Relaxed structures: AlF3

The amount of Zn in AlF3 was varied, by putting it in place of one Al atom in cells of 36 and 16 atoms. In each cell the atoms and the lattice relaxed.

Zn substituting for Al in AlF3 (Pm-3m), 11.1% Zn, spin-polarized, relaxed in PBEsol (Quantum ESPRESSO):
{"group": "R-3", "cell": {"a": 8.933, "c": 18.914}, "sites": [["Al", "6c", 0, 0, 0.3329], ["Al", "18f", 0.0004, 0.3399, 0.8885], ["F", "9d", 0, 0.5, 0.5], ["F", "18f", 0.0034, 0.4989, 0.1669], ["F", "18f", 0.0036, 0.1676, 0.6116], ["F", "18f", 0.012, 0.1697, 0.2767], ["F", "18f", 0.0181, 0.1841, 0.9403], ["Zn", "3a", 0, 0, 0]]}

Zn substituting for Al in AlF3 (Pm-3m), 25% Zn, spin-polarized, relaxed in PBEsol (Quantum ESPRESSO):
{"group": "Im-3m", "cell": {"a": 7.393}, "sites": [["Al", "6b", 0, 0, 0.5], ["F", "12d", 0, 0.25, 0.5], ["F", "12e", 0, 0, 0.2629], ["Zn", "2a", 0, 0, 0]]}
